Crystal record: Hf10FeSb5 (I422)

The starting structure is that of Hf10VSb5 (I422), with V replaced by Fe.

Method
VASP relaxed the atoms and the lattice in PBE, with PBE PAW potentials (Fe_pv, Sb, Hf_pv), a 520 eV cutoff, Gaussian smearing of 0.1 eV and 5×5×5 k-points along the computed cell's own vectors. The spins are collinear and spin–orbit coupling is left out, so no moment has an orbital part. An atom's moment is the part within a sphere round it, so the atoms' moments needn't add up to the cell's. In a test, such moments on V to Ni lay typically 0.2 to 0.4 μB from measured ordered moments.

Computing times, on virtual CPUs of a shared Intel Xeon server
Method | k-points | Work | Runs | Total CPU time
PBE (VASP) | 5×5×5 | 1 cell of 16 atoms, relaxed | 3 | 1.7 h
A total includes any relaxation, mostly from another method's geometry, and further runs for band edges, spin states, other properties or references, whose cells and meshes can differ.

The PBE formation energy is against the pure elements, each relaxed by the same method, and has no fitted corrections. In a test on known compounds, such values lay typically 0.05 eV per atom from measured enthalpies, and over 0.18 in one case of ten. It doesn't show whether the crystal is stable against other compounds.

Structure
The crystal is tetragonal, I422 (No. 97), with a = 11.010 Å, c = 5.550 Å. These and the sites are of the conventional cell, and the computed one has 16 atoms.

Element | Site | Position | Spin moment in PBE (μB)
Fe | 2b | 0, 0, 1/2 | 1.56
Sb | 8j | 0.1643, 0.3357, 1/4 | 0.00
Sb | 2a | 0, 0, 0 | 0.00
Hf | 16k | 0.2150, 0.0752, 0.2603 | −0.02
Hf | 4c | 0, 1/2, 0 | 0.00

Results
Property | Method and value
Net spin moment of the 16-atom cell | PBE gives 1.30 μB
Formation energy | PBE gives −0.449 eV/atom
Volume | PBE gives 21.02 Å³ per atom

In PBE the state given has parallel spins, and no gap or one of under 0.1 eV. Its spins started with sizes of 3 μB on Fe. The crystal was relaxed from a start with parallel spins. No other order was tried, so the true one is left open. The relaxation kept the symmetry of the atoms and their starting spins. Any distortions of under 0.02 Å were then averaged out.